Relaxed structures: CaMg2As2

Hydrostatic pressure was applied to CaMg2As2. The atoms and the lattice relaxed at each pressure.

CaMg2As2 (P-3m1), relaxed in LAK (VASP):
{"group": "P-3m1", "cell": {"a": 4.362, "c": 7.153}, "sites": [["As", "2d", "1/3", "2/3", 0.2518], ["Ca", "1a", 0, 0, 0], ["Mg", "2d", "1/3", "2/3", 0.6322]]}

CaMg2As2 (P-3m1), relaxed in LDA (CP2K):
{"group": "P-3m1", "cell": {"a": 4.31, "c": 6.978}, "sites": [["As", "2d", "1/3", "2/3", 0.2448], ["Ca", "1a", 0, 0, 0], ["Mg", "2d", "1/3", "2/3", 0.6356]]}

CaMg2As2 (P-3m1), at 1 GPa, relaxed in PBEsol (VASP):
{"group": "P-3m1", "cell": {"a": 4.315, "c": 6.987}, "sites": [["As", "2d", "1/3", "2/3", 0.2458], ["Ca", "1a", 0, 0, 0], ["Mg", "2d", "1/3", "2/3", 0.6347]]}

CaMg2As2 (P-3m1), at 1 GPa, relaxed in LAK (VASP):
{"group": "P-3m1", "cell": {"a": 4.339, "c": 7.098}, "sites": [["As", "2d", "1/3", "2/3", 0.2509], ["Ca", "1a", 0, 0, 0], ["Mg", "2d", "1/3", "2/3", 0.6325]]}

CaMg2As2 (P-3m1), at 1 GPa, relaxed in LDA (CP2K):
{"group": "P-3m1", "cell": {"a": 4.287, "c": 6.926}, "sites": [["As", "2d", "1/3", "2/3", 0.2438], ["Ca", "1a", 0, 0, 0], ["Mg", "2d", "1/3", "2/3", 0.6351]]}

CaMg2As2 (P-3m1), at 2 GPa, relaxed in PBEsol (VASP):
{"group": "P-3m1", "cell": {"a": 4.294, "c": 6.937}, "sites": [["As", "2d", "1/3", "2/3", 0.2449], ["Ca", "1a", 0, 0, 0], ["Mg", "2d", "1/3", "2/3", 0.6348]]}

CaMg2As2 (P-3m1), at 2 GPa, relaxed in LAK (VASP):
{"group": "P-3m1", "cell": {"a": 4.318, "c": 7.054}, "sites": [["As", "2d", "1/3", "2/3", 0.2502], ["Ca", "1a", 0, 0, 0], ["Mg", "2d", "1/3", "2/3", 0.6326]]}

CaMg2As2 (P-3m1), at 2 GPa, relaxed in LDA (CP2K):
{"group": "P-3m1", "cell": {"a": 4.266, "c": 6.886}, "sites": [["As", "2d", "1/3", "2/3", 0.243], ["Ca", "1a", 0, 0, 0], ["Mg", "2d", "1/3", "2/3", 0.6343]]}

CaMg2As2 (P-3m1), at 3 GPa, relaxed in PBEsol (VASP):
{"group": "P-3m1", "cell": {"a": 4.274, "c": 6.891}, "sites": [["As", "2d", "1/3", "2/3", 0.2441], ["Ca", "1a", 0, 0, 0], ["Mg", "2d", "1/3", "2/3", 0.635]]}

CaMg2As2 (P-3m1), at 3 GPa, relaxed in LAK (VASP):
{"group": "P-3m1", "cell": {"a": 4.299, "c": 7.009}, "sites": [["As", "2d", "1/3", "2/3", 0.2495], ["Ca", "1a", 0, 0, 0], ["Mg", "2d", "1/3", "2/3", 0.6328]]}

CaMg2As2 (P-3m1), at 3 GPa, relaxed in LDA (CP2K):
{"group": "P-3m1", "cell": {"a": 4.247, "c": 6.839}, "sites": [["As", "2d", "1/3", "2/3", 0.2422], ["Ca", "1a", 0, 0, 0], ["Mg", "2d", "1/3", "2/3", 0.6344]]}

CaMg2As2 (P-3m1), at 4 GPa, relaxed in PBEsol (VASP):
{"group": "P-3m1", "cell": {"a": 4.256, "c": 6.847}, "sites": [["As", "2d", "1/3", "2/3", 0.2433], ["Ca", "1a", 0, 0, 0], ["Mg", "2d", "1/3", "2/3", 0.6351]]}

CaMg2As2 (P-3m1), at 4 GPa, relaxed in LAK (VASP):
{"group": "P-3m1", "cell": {"a": 4.281, "c": 6.966}, "sites": [["As", "2d", "1/3", "2/3", 0.2488], ["Ca", "1a", 0, 0, 0], ["Mg", "2d", "1/3", "2/3", 0.633]]}

CaMg2As2 (P-3m1), at 4 GPa, relaxed in LDA (CP2K):
{"group": "P-3m1", "cell": {"a": 4.229, "c": 6.8}, "sites": [["As", "2d", "1/3", "2/3", 0.2415], ["Ca", "1a", 0, 0, 0], ["Mg", "2d", "1/3", "2/3", 0.6342]]}
